Relaxed structures: Ca2La3Sn3

One point defect at a time was put into Ca2La3Sn3: La vacancy; H interstitial. The perfect cell has 32 atoms. Its lattice was held, and the atoms relaxed.

A neutral La vacancy in Ca2La3Sn3 (P63/mcm), 32-atom cell, relaxed in r2SCAN:
{"group": "Amm2", "cell": {"a": 13.866, "b": 16.385, "c": 9.46}, "sites": [["Ca", "8f", 0.1219, 0.1539, 0.4909], ["Ca", "8f", 0.3749, 0.1682, 0.5032], ["La", "2b", 0.5, 0, 0.2779], ["La", "4c", 0.2494, 0, 0.7245], ["La", "4d", 0, 0.1516, 0.8526], ["La", "4e", 0.5, 0.1375, 0.866], ["La", "8f", 0.2408, 0.1394, 0.1416], ["Sn", "2a", 0, 0, 0.6469], ["Sn", "2b", 0.5, 0, 0.6269], ["Sn", "4c", 0.2631, 0, 0.3794], ["Sn", "4d", 0, 0.1786, 0.1806], ["Sn", "4e", 0.5, 0.1896, 0.1914], ["Sn", "8f", 0.2503, 0.1881, 0.8137]]}

A neutral La vacancy in Ca2La3Sn3 (P63/mcm), 32-atom cell, relaxed in PBEsol:
{"group": "Amm2", "cell": {"a": 13.49, "b": 16.18, "c": 9.342}, "sites": [["Ca", "8f", 0.1233, 0.1559, 0.4927], ["Ca", "8f", 0.3753, 0.1684, 0.5029], ["La", "2b", 0.5, 0, 0.268], ["La", "4c", 0.2489, 0, 0.7306], ["La", "4d", 0, 0.1521, 0.8517], ["La", "4e", 0.5, 0.1343, 0.868], ["La", "8f", 0.2428, 0.1364, 0.1393], ["Sn", "2a", 0, 0, 0.6458], ["Sn", "2b", 0.5, 0, 0.6189], ["Sn", "4c", 0.263, 0, 0.3844], ["Sn", "4d", 0, 0.1769, 0.1815], ["Sn", "4e", 0.5, 0.1918, 0.1931], ["Sn", "8f", 0.2504, 0.1902, 0.8117]]}

A neutral H interstitial in Ca2La3Sn3 (P63/mcm), 32-atom cell, relaxed in r2SCAN:
{"group": "P-31m", "cell": {"a": 9.46, "c": 13.866}, "sites": [["Ca", "2c", "1/3", "2/3", 0], ["Ca", "2d", "1/3", "2/3", 0.5], ["Ca", "4h", "1/3", "2/3", 0.2511], ["H", "1b", 0, 0, 0.5], ["La", "6k", 0, 0.2598, 0.3774], ["La", "6k", 0, 0.2684, 0.8743], ["Sn", "6k", 0, 0.3814, 0.1256], ["Sn", "6k", 0, 0.3861, 0.6247]]}

A neutral H interstitial in Ca2La3Sn3 (P63/mcm), 32-atom cell, relaxed in PBEsol:
{"group": "P-31m", "cell": {"a": 9.342, "c": 13.49}, "sites": [["Ca", "2c", "1/3", "2/3", 0], ["Ca", "2d", "1/3", "2/3", 0.5], ["Ca", "4h", "1/3", "2/3", 0.2506], ["H", "1b", 0, 0, 0.5], ["La", "6k", 0, 0.2564, 0.3767], ["La", "6k", 0, 0.2622, 0.8748], ["Sn", "6k", 0, 0.386, 0.1258], ["Sn", "6k", 0, 0.3889, 0.6248]]}
